Monoclinic Bi3MnNbO9 from first principles

The starting structure is that of Bi3TiNbO9 (P21), with Ti replaced by Mn.

Method
VASP relaxed the atoms and the lattice in PBE+U, with PBE PAW potentials (O, Mn_pv, Nb_pv, Bi), a 520 eV cutoff, Gaussian smearing of 0.05 eV, U = 3.9 eV on Mn d and 4×4×2 k-points along the computed cell's own vectors. r2SCAN was run once at that geometry, with no U, from the same starting spins. The spins are collinear and spin–orbit coupling is left out, so no moment has an orbital part. An atom's moment is the part within a sphere round it, so the atoms' moments needn't add up to the cell's. In a test, such moments on V to Ni lay typically 0.2 to 0.4 μB from measured ordered moments. In a test, a search of spin orders like the one below ended with antiparallel spins for three in four known antiferromagnets, and with parallel ones for seven in eight ferromagnets.

Computing times, on virtual CPUs of a shared Intel Xeon server
Method | k-points | Work | Runs | Total CPU time
PBE+U (VASP) | 4×4×2 | 1 cell of 28 atoms, relaxed | 3 | 1.9 h
r2SCAN (VASP) | 4×4×2 | 1 cell of 28 atoms, fixed geometry | 1 | 92 min
A total includes any relaxation, mostly from another method's geometry, and further runs for band edges, spin states, other properties or references, whose cells and meshes can differ.

The PBE+U formation energy is against the pure elements, each relaxed by the same method but with no U on Mn. It includes the fitted corrections of Wang et al. (2021) that the Materials Project uses: −0.687 eV for each O and −1.668 eV for each Mn. In a test on known compounds, such values lay typically 0.05 eV per atom from measured enthalpies, and over 0.18 in one case of ten. It doesn't show whether the crystal is stable against other compounds.

Results
Net spin moment of the 28-atom cell: PBE+U gives 6.00 μB, r2SCAN gives 6.01 μB
Formation energy: PBE+U gives −2.051 eV/atom
Volume: PBE+U gives 13.54 Å³ per atom

In PBE+U the state given has parallel spins, and a gap at the computed k-points. Its spins started with sizes of 5 μB on Mn and 0.6 μB on Nb. The crystal was first relaxed from a start with parallel spins, and one other pattern of signs was then tried at that geometry. The first state is the one given. The other had antiparallel spins that cancel, and lay 2 meV per atom of Mn above it. So small a difference leaves the true order open. The relaxation kept the symmetry of the atoms and their starting spins. Any distortions of under 0.02 Å were then averaged out.

Structure
The crystal is monoclinic (P21). Its 28-atom cell in fractional coordinates:
a, b, c = 5.438, 5.495, 12.922 Å; α, β, γ = 90°, 100.94°, 90°
O 0.3255 0.0668 0.3057
O 0.0317 0.0437 0.6838
O 0.6745 0.5668 0.6943
O 0.9683 0.5437 0.3162
O 0.3255 0.087 0.0045
O 0.6745 0.587 0.9955
O 0.0294 0.2847 0.126
O 0.9106 0.2933 0.8733
O 0.9706 0.7847 0.874
O 0.0894 0.7933 0.1267
O 0.5288 0.3552 0.1727
O 0.3781 0.3647 0.8292
O 0.4712 0.8552 0.8273
O 0.6219 0.8647 0.1708
O 0.7426 0.2393 0.4979
O 0.2427 0.2378 0.4997
O 0.2574 0.7393 0.5021
O 0.7573 0.7378 0.5003
Mn 0.3204 0.0609 0.1631
Mn 0.6796 0.5609 0.8369
Nb 0.179 0.0562 0.8248
Nb 0.821 0.5562 0.1752
Bi 0.7555 0.0063 0.0035
Bi 0.2445 0.5063 0.9965
Bi 0.9799 0.9781 0.3994
Bi 0.5672 0.9526 0.6048
Bi 0.0201 0.4781 0.6006
Bi 0.4328 0.4526 0.3952

Spin moments in μB, in the same order of atoms:
PBE+U: −0.02 0.00 −0.02 0.00 −0.04 −0.04 −0.04 −0.04 −0.04 −0.04 −0.02 −0.03 −0.02 −0.03 0.00 0.00 0.00 0.00 3.08 3.08 0.02 0.02 0.02 0.02 0.01 0.01 0.01 0.01
r2SCAN: 0.06 0.00 0.06 0.00 −0.01 −0.01 −0.01 0.00 −0.01 0.00 0.00 0.00 0.00 0.00 0.01 0.00 0.01 0.00 2.82 2.82 0.02 0.02 0.02 0.02 0.01 0.01 0.01 0.01